Relaxed structures: Sb8Te3

In Sb8Te3, a fraction x of the Te atoms was replaced by Se. Every composition used one cell of 22 atoms with 6 of these sites, and the atoms and the lattice relaxed.

Sb8Te3 (C2/m), relaxed in r2SCAN+rVV10 (VASP):
{"group": "C2/m", "cell": {"a": 7.476, "b": 4.325, "c": 21.701, "beta": 96.48}, "sites": [["Sb", "4i", 0.0479, 0.5, 0.6423], ["Sb", "4i", 0.0956, 0, 0.2868], ["Sb", "4i", 0.1372, 0.5, 0.9093], ["Sb", "4i", 0.1782, 0, 0.5353], ["Te", "2a", 0, 0, 0], ["Te", "4i", 0.2224, 0.5, 0.1693]]}

Sb8Te3 (C2/m), relaxed in rev-vdW-DF2 (VASP):
{"group": "C2/m", "cell": {"a": 7.52, "b": 4.358, "c": 21.483, "beta": 96.54}, "sites": [["Sb", "4i", 0.0481, 0.5, 0.6427], ["Sb", "4i", 0.0947, 0, 0.2846], ["Sb", "4i", 0.1367, 0.5, 0.9082], ["Sb", "4i", 0.1785, 0, 0.5362], ["Te", "2a", 0, 0, 0], ["Te", "4i", 0.2233, 0.5, 0.1719]]}

Sb16Te5Se (P2/m), relaxed in rev-vdW-DF2 (VASP):
{"group": "P2/m", "cell": {"a": 7.48, "b": 4.339, "c": 21.415, "beta": 96.49}, "sites": [["Sb", "2m", 0.0934, 0, 0.2829], ["Sb", "2m", 0.1787, 0, 0.5365], ["Sb", "2m", 0.356, 0, 0.0889], ["Sb", "2m", 0.452, 0, 0.3554], ["Sb", "2n", 0.0484, 0.5, 0.6437], ["Sb", "2n", 0.1307, 0.5, 0.9151], ["Sb", "2n", 0.3214, 0.5, 0.4635], ["Sb", "2n", 0.4047, 0.5, 0.7178], ["Se", "1a", 0, 0, 0], ["Te", "1e", 0.5, 0.5, 0], ["Te", "2m", 0.2765, 0, 0.8352], ["Te", "2n", 0.2219, 0.5, 0.1707]]}

Sb8TeSe2 (C2/m), relaxed in r2SCAN+rVV10 (VASP):
{"group": "C2/m", "cell": {"a": 7.348, "b": 4.263, "c": 21.233, "beta": 96.46}, "sites": [["Sb", "4i", 0.0502, 0.5, 0.6503], ["Sb", "4i", 0.092, 0, 0.276], ["Sb", "4i", 0.1363, 0.5, 0.906], ["Sb", "4i", 0.1789, 0, 0.5367], ["Se", "4i", 0.221, 0.5, 0.1626], ["Te", "2a", 0, 0, 0]]}

Sb8TeSe2 (C2/m), relaxed in rev-vdW-DF2 (VASP):
{"group": "C2/m", "cell": {"a": 7.397, "b": 4.295, "c": 20.955, "beta": 96.58}, "sites": [["Sb", "4i", 0.0503, 0.5, 0.6507], ["Sb", "4i", 0.0911, 0, 0.2736], ["Sb", "4i", 0.1357, 0.5, 0.9047], ["Sb", "4i", 0.1793, 0, 0.5378], ["Se", "4i", 0.2223, 0.5, 0.1657], ["Te", "2a", 0, 0, 0]]}

Sb16TeSe5 (P2/m), relaxed in rev-vdW-DF2 (VASP):
{"group": "P2/m", "cell": {"a": 7.365, "b": 4.274, "c": 20.88, "beta": 96.58}, "sites": [["Sb", "2m", 0.0894, 0, 0.2716], ["Sb", "2m", 0.1795, 0, 0.538], ["Sb", "2m", 0.3578, 0, 0.0924], ["Sb", "2m", 0.4496, 0, 0.3472], ["Sb", "2n", 0.0505, 0.5, 0.6518], ["Sb", "2n", 0.13, 0.5, 0.9113], ["Sb", "2n", 0.3208, 0.5, 0.4618], ["Sb", "2n", 0.4081, 0.5, 0.729], ["Se", "1a", 0, 0, 0], ["Se", "2m", 0.2776, 0, 0.8407], ["Se", "2n", 0.2208, 0.5, 0.1645], ["Te", "1e", 0.5, 0.5, 0]]}

Sb8Se3 (C2/m), relaxed in r2SCAN+rVV10 (VASP):
{"group": "C2/m", "cell": {"a": 7.283, "b": 4.222, "c": 21.106, "beta": 96.48}, "sites": [["Sb", "4i", 0.0514, 0.5, 0.6536], ["Sb", "4i", 0.0903, 0, 0.2716], ["Sb", "4i", 0.1389, 0.5, 0.9159], ["Sb", "4i", 0.1791, 0, 0.5373], ["Se", "2a", 0, 0, 0], ["Se", "4i", 0.2181, 0.5, 0.1541]]}

Sb8Se3 (C2/m), relaxed in rev-vdW-DF2 (VASP):
{"group": "C2/m", "cell": {"a": 7.335, "b": 4.255, "c": 20.77, "beta": 96.62}, "sites": [["Sb", "4i", 0.0513, 0.5, 0.6541], ["Sb", "4i", 0.0895, 0, 0.2687], ["Sb", "4i", 0.1384, 0.5, 0.9146], ["Sb", "4i", 0.1795, 0, 0.5385], ["Se", "2a", 0, 0, 0], ["Se", "4i", 0.2195, 0.5, 0.1575]]}
